Relaxed structures from a DFT study of interstitial B in GeAsSe (Pnna)

They can include metastable forms and reference structures, such as a clean host or a free molecule. Learned potentials proposed many of the starting structures, and made any amorphous part.

A periodic cell (16 As, 1 B, 16 Ge and 16 Se atoms, charge +3), relaxed in HSE06:
49
Lattice="10.1717 0 0 0 10.1885 0 0 0 11.9088" pbc="T T T"
B 3.804 0.012 0.156
Se 5.17 8.941 1.119
Se 2.454 1.241 1.159
Se 7.184 1.688 1.317
Se 0.488 8.445 1.282
As 4.731 4.183 1.514
As 9.804 4.155 1.523
As 2.973 5.882 1.479
As 8.102 5.883 1.491
Ge 6.348 0.078 2.792
Ge 1.291 10.045 2.794
Ge 9.192 7.54 2.92
Ge 3.922 7.647 2.896
Ge 3.727 2.482 2.954
Ge 8.641 2.574 2.973
Ge 1.281 5.062 3.089
Ge 6.406 5.076 3.079
As 9.76 0.833 4.292
As 8.037 9.246 4.262
Se 2.089 3.29 4.424
Se 5.586 6.88 4.37
As 2.927 9.256 4.439
As 4.698 0.831 4.452
Se 7.259 3.542 4.642
Se 0.408 6.624 4.617
Se 9.817 3.536 7.302
Se 7.913 6.656 7.273
As 2.067 0.942 7.5
Se 3.009 6.867 7.544
As 5.555 9.32 7.494
As 0.347 9.36 7.541
As 7.263 0.91 7.574
Se 4.582 3.382 7.555
Ge 8.868 5.112 8.756
Ge 3.807 0.028 8.95
Ge 1.009 2.599 8.996
Ge 6.25 2.586 9.009
Ge 3.782 5.124 8.967
Ge 6.594 7.647 8.969
Ge 1.334 7.676 8.978
Ge 8.896 0.032 9.178
As 0.3 6.013 10.428
As 5.519 5.996 10.442
As 2.03 4.294 10.468
As 7.245 4.272 10.457
Se 9.768 1.643 10.639
Se 8.019 8.591 10.61
Se 4.473 1.522 10.698
Se 3.118 8.717 10.676

A periodic cell (16 As, 1 B, 16 Ge and 16 Se atoms, charge +2, atomic moments summing to 0.6 μB), relaxed in HSE06:
49
Lattice="10.1717 0 0 0 10.1885 0 0 0 11.9088" pbc="T T T"
Ge 2.796 9.33 1.075
Se 7.22 1.575 1.374
Se 5.628 8.404 1.418
Se 0.175 9.089 1.406
Se 1.92 1.538 1.508
As 4.761 4.12 1.598
As 9.797 4.203 1.612
As 3.037 5.853 1.583
As 8.088 5.961 1.609
B 0.952 0.202 2.744
Ge 6.41 10.138 2.864
Ge 8.68 2.521 3.011
Ge 9.183 7.662 3.034
Ge 3.588 2.508 3.057
Ge 4.158 7.427 3.074
Ge 6.421 5.045 3.228
Ge 1.311 5.06 3.169
As 2.743 9.327 3.826
As 9.935 0.876 4.318
As 4.552 0.69 4.362
As 8.132 9.353 4.457
Se 0.574 6.803 4.578
Se 7.297 3.434 4.692
Se 2.175 3.473 4.677
Se 5.523 6.595 4.782
Se 4.71 3.475 7.323
Se 9.781 3.486 7.326
Se 2.903 6.723 7.286
Se 8.028 6.689 7.284
As 2.136 0.919 7.523
As 0.387 9.37 7.519
As 5.543 9.367 7.504
As 7.258 0.951 7.563
Ge 3.804 5.103 8.754
Ge 8.881 5.094 8.784
Ge 1.403 7.625 8.877
Ge 6.614 7.668 8.915
Ge 3.855 0.076 9.049
Ge 1.044 2.572 8.976
Ge 6.124 2.579 9.006
Ge 8.899 0.036 9.143
As 5.47 6.014 10.315
As 2.122 4.281 10.363
As 7.191 4.289 10.397
As 0.375 5.99 10.364
Se 3.088 8.475 10.441
Se 4.667 1.614 10.632
Se 9.83 1.597 10.639
Se 8.005 8.605 10.589

A periodic cell (16 As, 1 B, 16 Ge and 16 Se atoms, charge +1), relaxed in HSE06:
49
Lattice="10.1717 0 0 0 10.1885 0 0 0 11.9088" pbc="T T T"
Ge 2.861 9.341 1.131
Se 7.25 1.564 1.367
Se 0.245 9.062 1.444
Se 1.931 1.546 1.542
Se 5.698 8.354 1.479
As 4.762 4.156 1.592
As 9.813 4.199 1.597
As 3.038 5.89 1.597
As 8.101 5.97 1.604
B 1.089 0.143 2.817
Ge 6.434 10.143 2.878
Ge 3.615 2.52 3.04
Ge 8.714 2.51 2.997
Ge 9.199 7.667 3.031
Ge 4.109 7.505 3.106
Ge 1.32 5.057 3.166
Ge 6.422 5.067 3.218
As 2.714 9.338 4.083
As 9.973 0.873 4.315
As 4.589 0.727 4.362
As 8.167 9.363 4.462
Se 0.496 6.724 4.607
Se 7.32 3.444 4.667
Se 2.224 3.496 4.677
Se 5.489 6.59 4.777
Se 2.864 6.667 7.211
Se 4.698 3.465 7.319
Se 9.755 3.483 7.311
Se 8.004 6.694 7.284
As 2.122 0.922 7.498
As 0.37 9.368 7.481
As 5.532 9.364 7.486
As 7.239 0.95 7.557
Ge 3.781 5.111 8.727
Ge 8.856 5.088 8.775
Ge 1.41 7.615 8.817
Ge 6.593 7.676 8.916
Ge 3.83 0.056 9.028
Ge 1.027 2.572 8.958
Ge 6.103 2.572 9.009
Ge 8.897 0.031 9.125
As 2.107 4.285 10.345
As 0.366 6 10.324
As 5.439 6.019 10.303
As 7.162 4.293 10.393
Se 3.018 8.484 10.393
Se 4.629 1.605 10.614
Se 9.801 1.61 10.615
Se 8.001 8.607 10.581

A periodic cell (16 As, 1 B, 16 Ge and 16 Se atoms, atomic moments summing to 0.6 μB), relaxed in HSE06:
49
Lattice="10.1717 0 0 0 10.1885 0 0 0 11.9088" pbc="T T T"
As 0.569 6.393 0.055
Se 10.054 8.754 1.055
Se 2.104 1.5 1.277
Se 7.227 1.491 1.347
Se 5.535 8.45 1.278
As 3.081 5.725 1.481
As 8.008 5.749 1.534
As 4.774 3.942 1.581
As 9.777 4.074 1.559
Ge 1.242 10.006 2.671
Ge 6.319 10.071 2.796
Ge 4.129 7.446 2.893
Ge 8.987 7.528 2.901
Ge 3.514 2.382 2.975
Ge 8.688 2.38 2.996
Ge 1.316 4.985 3.061
Ge 6.374 4.882 3.187
As 9.784 0.658 4.344
As 2.885 9.07 4.254
As 4.579 0.669 4.357
Se 0.478 6.745 4.399
As 7.965 9.168 4.394
Se 2.156 3.437 4.614
Se 5.496 6.541 4.608
Se 7.327 3.353 4.692
Se 4.732 3.583 7.267
Se 8.05 6.78 7.301
Se 2.985 6.87 7.252
Se 9.73 3.686 7.355
As 7.242 0.978 7.511
As 0.433 9.397 7.539
As 5.473 9.44 7.482
As 2.127 1 7.569
Ge 3.816 5.211 8.697
Ge 0.987 2.69 8.947
Ge 6.183 2.684 8.927
Ge 9.059 5.36 8.919
Ge 1.504 7.683 8.944
Ge 6.561 7.741 8.861
Ge 3.825 0.119 9.116
Ge 8.904 0.088 9.092
B 0.605 6.077 9.925
As 2.008 4.514 10.237
As 5.484 6.066 10.286
As 7.253 4.388 10.358
Se 7.904 8.722 10.55
Se 4.769 1.711 10.576
Se 9.764 1.688 10.599
Se 2.924 8.69 10.577

A periodic cell (16 As, 1 B, 16 Ge and 16 Se atoms, charge -1), relaxed in HSE06:
49
Lattice="10.1717 0 0 0 10.1885 0 0 0 11.9088" pbc="T T T"
As 0.552 6.488 0.121
Se 10.01 8.735 0.992
Se 2.123 1.493 1.293
Se 5.524 8.442 1.32
Se 7.274 1.453 1.356
As 3.129 5.734 1.443
As 9.786 4.094 1.504
As 8.01 5.743 1.456
As 4.784 3.931 1.663
Ge 1.246 9.966 2.643
Ge 6.32 10.076 2.817
Ge 4.141 7.409 2.948
Ge 8.936 7.534 2.853
Ge 3.505 2.382 3.014
Ge 8.736 2.388 2.987
Ge 1.334 4.998 2.99
Ge 6.431 4.885 3.193
As 9.81 0.641 4.328
Se 0.461 6.755 4.321
As 2.888 9.073 4.26
As 4.579 0.666 4.383
As 7.973 9.166 4.398
Se 2.098 3.451 4.603
Se 5.544 6.532 4.649
Se 7.364 3.329 4.7
Se 4.707 3.581 7.274
Se 8.024 6.745 7.269
Se 2.978 6.882 7.281
Se 9.73 3.68 7.373
As 7.235 0.977 7.49
As 0.442 9.401 7.534
As 5.466 9.439 7.471
As 2.126 1.014 7.581
Ge 3.788 5.202 8.721
Ge 6.548 7.722 8.83
Ge 6.177 2.681 8.917
Ge 9.066 5.381 8.93
Ge 0.999 2.708 8.969
Ge 1.489 7.693 8.975
Ge 3.823 0.109 9.117
Ge 8.899 0.088 9.071
B 0.582 6.114 9.98
As 7.241 4.392 10.348
As 1.981 4.546 10.272
As 5.475 6.07 10.29
Se 7.9 8.703 10.507
Se 4.78 1.697 10.572
Se 9.76 1.674 10.594
Se 2.912 8.704 10.6

A periodic cell (16 As, 16 Ge and 16 Se atoms), relaxed in DD-RSH-CAM:
48
Lattice="10.1717 0 0 0 10.1885 0 0 0 11.9088" pbc="T T T"
Se 0.391 8.565 1.317
Se 5.476 8.565 1.316
Se 2.159 1.597 1.353
Se 7.244 1.596 1.353
As 4.705 4.194 1.62
As 9.79 4.194 1.62
As 2.981 5.907 1.589
As 8.067 5.907 1.589
Ge 1.269 10.165 2.787
Ge 6.354 10.165 2.786
Ge 3.577 2.523 2.994
Ge 8.663 2.523 2.994
Ge 4.068 7.616 2.951
Ge 9.154 7.616 2.951
Ge 1.291 5.079 3.178
Ge 6.377 5.079 3.178
As 2.945 9.278 4.348
As 8.03 9.278 4.348
As 4.672 0.83 4.371
As 9.757 0.831 4.371
Se 2.185 3.485 4.636
Se 7.271 3.485 4.636
Se 0.39 6.696 4.61
Se 5.475 6.696 4.61
Se 4.696 3.493 7.299
Se 9.782 3.493 7.299
Se 2.901 6.703 7.272
Se 7.986 6.703 7.272
As 0.414 9.358 7.538
As 5.501 9.358 7.539
As 2.141 0.911 7.561
As 7.227 0.911 7.561
Ge 3.794 5.109 8.731
Ge 8.88 5.109 8.731
Ge 1.509 7.666 8.914
Ge 6.595 7.665 8.915
Ge 1.018 2.573 8.957
Ge 6.104 2.573 8.957
Ge 3.817 0.023 9.123
Ge 8.903 0.023 9.123
As 2.105 4.282 10.32
As 7.191 4.282 10.32
As 0.381 5.995 10.289
As 5.467 5.995 10.289
Se 4.695 1.624 10.592
Se 9.781 1.623 10.592
Se 2.927 8.592 10.556
Se 8.013 8.592 10.556

A periodic cell (16 As, 1 B, 16 Ge and 16 Se atoms, charge +3), relaxed in DD-RSH-CAM:
49
Lattice="10.1717 0 0 0 10.1885 0 0 0 11.9088" pbc="T T T"
B 3.806 0.011 0.159
Se 5.17 8.945 1.121
Se 2.457 1.235 1.161
Se 7.182 1.693 1.326
Se 0.488 8.444 1.293
As 4.723 4.194 1.535
As 9.799 4.161 1.541
As 2.972 5.884 1.501
As 8.107 5.881 1.514
Ge 6.35 0.079 2.777
Ge 1.292 10.045 2.781
Ge 3.722 2.479 2.944
Ge 9.202 7.539 2.918
Ge 3.934 7.649 2.888
Ge 8.634 2.576 2.969
Ge 1.281 5.059 3.091
Ge 6.408 5.076 3.081
As 8.043 9.252 4.232
As 9.757 0.829 4.263
Se 5.594 6.886 4.347
As 4.697 0.828 4.423
Se 2.084 3.278 4.397
As 2.937 9.261 4.406
Se 7.26 3.544 4.627
Se 0.413 6.622 4.6
Se 9.813 3.534 7.32
Se 7.92 6.659 7.289
As 2.063 0.933 7.531
As 5.553 9.33 7.521
As 7.254 0.909 7.607
Se 4.578 3.379 7.575
Se 3.009 6.871 7.569
As 0.353 9.36 7.572
Ge 8.867 5.112 8.752
Ge 3.805 0.028 8.967
Ge 0.997 2.595 9
Ge 6.24 2.589 9.018
Ge 3.78 5.123 8.965
Ge 6.603 7.65 8.967
Ge 1.337 7.673 8.991
Ge 8.895 0.032 9.19
As 2.026 4.291 10.445
As 7.242 4.277 10.437
As 0.304 6 10.411
As 5.525 5.994 10.416
Se 9.764 1.643 10.632
Se 8.018 8.59 10.599
Se 4.472 1.516 10.697
Se 3.119 8.723 10.677

A periodic cell (16 As, 1 B, 16 Ge and 16 Se atoms, charge +2, atomic moments summing to 0.6 μB), relaxed in DD-RSH-CAM:
49
Lattice="10.1717 0 0 0 10.1885 0 0 0 11.9088" pbc="T T T"
Ge 2.782 9.322 1.082
Se 7.23 1.574 1.389
Se 5.622 8.409 1.426
Se 0.175 9.091 1.41
Se 1.931 1.523 1.506
As 4.759 4.126 1.614
As 9.789 4.206 1.638
As 3.045 5.854 1.602
As 8.09 5.952 1.635
B 0.938 0.21 2.739
Ge 6.414 10.136 2.852
Ge 3.586 2.504 3.046
Ge 8.672 2.522 3.02
Ge 9.196 7.658 3.03
Ge 4.17 7.427 3.072
Ge 6.419 5.039 3.238
Ge 1.314 5.063 3.168
As 2.764 9.325 3.793
As 4.552 0.683 4.331
As 9.92 0.874 4.312
As 8.137 9.348 4.427
Se 2.173 3.467 4.647
Se 0.581 6.803 4.56
Se 7.292 3.431 4.686
Se 5.522 6.59 4.767
Se 4.706 3.483 7.333
Se 9.78 3.487 7.337
Se 2.908 6.734 7.314
Se 8.023 6.695 7.295
As 2.131 0.915 7.549
As 5.543 9.373 7.535
As 7.252 0.943 7.583
As 0.392 9.373 7.553
Ge 3.806 5.105 8.754
Ge 8.883 5.099 8.77
Ge 1.413 7.63 8.893
Ge 6.619 7.667 8.919
Ge 1.032 2.573 8.976
Ge 6.117 2.582 8.995
Ge 3.853 0.08 9.065
Ge 8.894 0.035 9.154
As 2.116 4.284 10.339
As 0.377 5.983 10.344
As 5.481 6.005 10.297
As 7.193 4.287 10.364
Se 3.084 8.488 10.451
Se 4.678 1.62 10.616
Se 9.823 1.601 10.623
Se 8.001 8.604 10.58

A periodic cell (16 As, 1 B, 16 Ge and 16 Se atoms, charge +1), relaxed in DD-RSH-CAM:
49
Lattice="10.1717 0 0 0 10.1885 0 0 0 11.9088" pbc="T T T"
Ge 2.848 9.328 1.146
Se 7.258 1.566 1.38
Se 0.245 9.058 1.448
Se 1.944 1.531 1.544
Se 5.695 8.366 1.489
As 4.756 4.163 1.612
As 9.809 4.205 1.625
As 3.045 5.894 1.621
As 8.103 5.962 1.629
B 1.08 0.144 2.812
Ge 6.436 10.148 2.869
Ge 3.609 2.516 3.035
Ge 8.71 2.51 3.002
Ge 9.207 7.665 3.027
Ge 4.126 7.508 3.105
Ge 1.324 5.06 3.171
Ge 6.421 5.06 3.227
As 2.735 9.338 4.06
As 4.59 0.727 4.34
As 9.961 0.868 4.305
As 8.168 9.361 4.435
Se 0.505 6.733 4.588
Se 7.319 3.44 4.658
Se 2.216 3.486 4.654
Se 5.496 6.587 4.763
Se 2.862 6.673 7.229
Se 4.692 3.467 7.327
Se 9.752 3.484 7.323
Se 8.005 6.7 7.296
As 2.111 0.915 7.527
As 0.372 9.369 7.511
As 5.532 9.37 7.507
As 7.234 0.943 7.58
Ge 3.78 5.112 8.718
Ge 8.858 5.094 8.765
Ge 1.42 7.618 8.828
Ge 6.597 7.678 8.915
Ge 3.828 0.055 9.038
Ge 1.014 2.573 8.958
Ge 6.094 2.575 9
Ge 8.895 0.032 9.136
As 2.106 4.284 10.32
As 0.374 5.99 10.304
As 5.444 6.015 10.278
As 7.16 4.297 10.361
Se 3.014 8.494 10.393
Se 4.636 1.606 10.596
Se 9.798 1.613 10.604
Se 7.997 8.607 10.569

A periodic cell (16 As, 1 B, 16 Ge and 16 Se atoms, atomic moments summing to 0.6 μB), relaxed in DD-RSH-CAM:
49
Lattice="10.1717 0 0 0 10.1885 0 0 0 11.9088" pbc="T T T"
As 0.581 6.365 0.026
Se 10.094 8.717 1.075
Se 2.112 1.505 1.282
Se 5.534 8.433 1.291
Se 7.227 1.488 1.356
As 3.088 5.726 1.508
As 4.768 3.954 1.611
As 9.776 4.084 1.582
As 8.008 5.741 1.551
Ge 1.244 10.012 2.655
Ge 6.317 10.065 2.782
Ge 4.137 7.445 2.901
Ge 9 7.521 2.89
Ge 3.517 2.373 2.975
Ge 8.678 2.377 2.992
Ge 1.325 4.974 3.068
Ge 6.38 4.882 3.196
As 2.894 9.085 4.226
As 4.587 0.667 4.346
As 9.778 0.652 4.315
Se 0.481 6.738 4.376
As 7.971 9.165 4.361
Se 2.161 3.421 4.603
Se 5.499 6.538 4.599
Se 7.328 3.344 4.678
Se 4.708 3.582 7.293
Se 8.042 6.787 7.314
Se 2.97 6.868 7.273
Se 9.728 3.676 7.369
As 7.24 0.985 7.526
As 5.481 9.452 7.512
As 2.125 1.011 7.584
As 0.437 9.418 7.563
Ge 3.818 5.223 8.705
Ge 6.164 2.682 8.928
Ge 9.049 5.356 8.903
Ge 1.503 7.696 8.95
Ge 6.57 7.747 8.871
Ge 0.981 2.694 8.951
Ge 3.816 0.12 9.124
Ge 8.898 0.097 9.103
B 0.598 6.077 9.901
As 2.002 4.521 10.216
As 7.24 4.394 10.331
As 5.488 6.073 10.279
Se 7.91 8.724 10.542
Se 4.755 1.713 10.563
Se 9.752 1.706 10.582
Se 2.924 8.692 10.569

A periodic cell (16 As, 1 B, 16 Ge and 16 Se atoms, charge -1), relaxed in DD-RSH-CAM:
49
Lattice="10.1717 0 0 0 10.1885 0 0 0 11.9088" pbc="T T T"
As 0.575 6.482 0.116
Se 10.036 8.707 1.012
Se 2.135 1.492 1.294
Se 5.535 8.421 1.329
Se 7.266 1.446 1.361
As 9.78 4.106 1.508
As 3.144 5.719 1.459
As 8.006 5.736 1.494
As 4.792 3.926 1.682
Ge 1.257 9.968 2.627
Ge 6.324 10.064 2.803
Ge 4.146 7.404 2.941
Ge 8.961 7.522 2.851
Ge 3.511 2.373 3.007
Ge 8.726 2.385 2.973
Ge 1.338 4.986 2.981
Ge 6.424 4.882 3.208
As 2.894 9.068 4.236
As 9.807 0.634 4.29
Se 0.478 6.741 4.304
As 4.578 0.649 4.357
As 7.986 9.159 4.367
Se 2.102 3.438 4.579
Se 5.533 6.531 4.639
Se 7.368 3.324 4.684
Se 4.688 3.587 7.297
Se 8.026 6.757 7.292
Se 2.959 6.881 7.301
Se 9.731 3.684 7.394
As 7.227 0.984 7.511
As 5.467 9.451 7.495
As 2.123 1.029 7.589
As 0.448 9.423 7.567
Ge 3.782 5.213 8.727
Ge 6.553 7.732 8.835
Ge 6.156 2.685 8.919
Ge 9.056 5.38 8.93
Ge 0.993 2.713 8.975
Ge 1.488 7.702 8.987
Ge 3.812 0.118 9.121
Ge 8.891 0.101 9.084
B 0.576 6.115 9.976
As 7.225 4.396 10.331
As 1.977 4.549 10.259
As 5.478 6.076 10.274
Se 7.9 8.71 10.499
Se 4.765 1.703 10.559
Se 9.749 1.694 10.581
Se 2.912 8.717 10.591
